Relaxed structures: WMoS2Se2

In WMoS2Se2, one Mo atom in 4 was replaced by Ti, Fe or In. All runs used one cell of 24 atoms, in which the atoms and the lattice relaxed.

Ti substituting for Mo in WMoS2Se2 (P3m1), 1 in 4, relaxed in PBE+D3(BJ) (GPAW):
{"group": "P3m1", "cell": {"a": 6.471, "c": 12.29}, "sites": [["Mo", "3d", 0.0012, 0.5006, 0.761], ["S", "1a", 0, 0, 0.1148], ["S", "1b", "1/3", "2/3", 0.885], ["S", "3d", 0.3344, 0.1672, 0.883], ["S", "3d", 0.5003, 0.0006, 0.1146], ["Se", "1a", 0, 0, 0.3786], ["Se", "1b", "1/3", "2/3", 0.6223], ["Se", "3d", 0.332, 0.166, 0.6232], ["Se", "3d", 0.5, 0, 0.3785], ["Ti", "1a", 0, 0, 0.7622], ["W", "1b", "1/3", "2/3", 0.2388], ["W", "3d", 0.3332, 0.1666, 0.2392]]}

In substituting for Mo in WMoS2Se2 (P3m1), 1 in 4, spin-polarized, relaxed in PBE+D3(BJ) (GPAW):
{"group": "P3m1", "cell": {"a": 6.546, "c": 12.364}, "sites": [["In", "1a", 0, 0, 0.7694], ["Mo", "3d", 0.5019, 0.0038, 0.7605], ["S", "1a", 0, 0, 0.116], ["S", "1b", "1/3", "2/3", 0.8795], ["S", "3d", 0.357, 0.1785, 0.8888], ["S", "3d", 0.5001, 0.0003, 0.116], ["Se", "1a", 0, 0, 0.3763], ["Se", "1b", "1/3", "2/3", 0.6253], ["Se", "3d", 0.0004, 0.5002, 0.3763], ["Se", "3d", 0.3482, 0.1741, 0.6177], ["W", "1b", "1/3", "2/3", 0.2386], ["W", "3d", 0.3334, 0.1667, 0.2389]]}
